Computed properties of Mg3IrCu (Cmcm)

The starting structure is a calculated one from the Alexandria database (agm005889012).

We optimised the atoms and lattice with plane-wave r2SCAN in our DFT code, keeping the symmetry. For comparison we relaxed it with PBEsol (our DFT code) and the machine-learned potential PET-OMat-S.

Computing times, on virtual CPUs of a shared AMD EPYC server
Method | k-points | One run
r2SCAN (our DFT code) | 7×7×7 | 85 s on 1 CPU
r2SCAN (VASP) | 7×7×7 | not given
PBEsol (our DFT code) | 7×7×7 | 60 s on 1 CPU
MVS (VASP) | 7×7×7 | not given
r2SCAN+SOC (our DFT code) | 7×7×7 | 2.4 min on 2 CPUs
HSE06 (our DFT code) | 7×7×7 | 2.6 min on 8 CPUs
PET-OMat-S | n/a | under 1 s on 1 CPU
One run is the wall time to compute the 10-atom cell from scratch, at fixed geometry with those k-points, plus any analysis of its bands, orbitals and charges, which differs between methods.

The density of states is a broadened average over interpolated bands, and can be 20% or more from the value at the Fermi level itself.

The crystal is orthorhombic, Cmcm (No. 63), with a = 4.457 Å, b = 16.377 Å, c = 4.447 Å. Its sites are Mg 4c (0, 0.0652, 3/4), 4c (0, 0.2493, 3/4), 4c (0, 0.5690, 1/4); Cu 4c (0, 0.3385, 1/4); Ir 4c (0, 0.1547, 1/4).

Formation energy (eV/atom): r2SCAN gives −0.221, PBEsol gives −0.165, PET-OMat-S gives −0.222
Volume per atom (Å³): r2SCAN gives 16.23, PBEsol gives 16.14, PET-OMat-S gives 16.59
Bulk modulus (GPa): PBEsol gives 70, PET-OMat-S gives 73
Density of states at E_F (states/eV per atom): r2SCAN gives 0.39, PBEsol gives 0.41
Shear modulus (GPa): PBEsol gives 28, PET-OMat-S gives 28
Debye temperature from elasticity (K): PBEsol gives 267, PET-OMat-S gives 272
Highest phonon at Γ (cm⁻¹): PBEsol gives 315, PET-OMat-S gives 307

It has no band gap in r2SCAN. It has none in HSE06 either.

At 0 K, PBEsol finds no imaginary vibration at the zone centre.